Au4PbSiP4 (Amm2)

Au4PbSiP4 was derived from Au4PbGeP4 (Amm2; itself made from Au2PbP2 by substitution) by replacing Ge by Si.

The DFT code relaxed the cell in PBE, with the DFT code's soft PAW datasets, plane waves to 420 eV, Gaussian smearing of 0.1 eV. A copy was also relaxed with the machine-learned potential PET-OMat-S.

Computing times, on virtual CPUs of a shared Intel Xeon (Granite Rapids) server
Method | k-points | One run
PBE | 3×11×11 | 6 min on 1 CPU
r2SCAN+SOC | 3×11×11 | 15 min on 2 CPUs
PET-OMat-S | n/a | under 1 s on 1 CPU
One run is the wall time to compute the 10-atom cell from scratch, at fixed geometry with those k-points, plus any analysis of its bands, orbitals and charges, which differs between methods.

A machine-learned potential finds that this structure, once disturbed, distorts and gains at least 48 meV per atom. The density of states is a broadened average over interpolated bands, and can be 20% or more from the value at the Fermi level itself. The formation energy's elemental references include orthorhombic P.

The crystal is orthorhombic (Amm2). Its primitive cell in POSCAR format:
Au4PbSiP4
1.0
11.0328 0 0
0 1.6286 5.785
0 -1.6286 5.785
P Si Au Pb
4 1 4 1
Direct
0.7079 0.2003 0.2003
0.2122 0.8029 0.8029
0.7878 0.8029 0.8029
0.2921 0.2003 0.2003
0.5 0.4509 0.4509
0.2971 0.9945 0.9945
0.5 0.2349 0.2349
0.7029 0.9945 0.9945
0 0.786 0.786
0 0.5326 0.5326

Property | Method and value
Formation energy (eV/atom) | PBE gives −0.037, PET-OMat-S gives −0.029
Volume per atom (Å³) | PBE gives 20.79, PET-OMat-S gives 20.75
Density of states at E_F (states/eV per atom) | PBE gives 0.26

It has no band gap in PBE.

At 0 K, PET-OMat-S finds it unstable, with imaginary vibration at the zone centre (down to 39i cm⁻¹).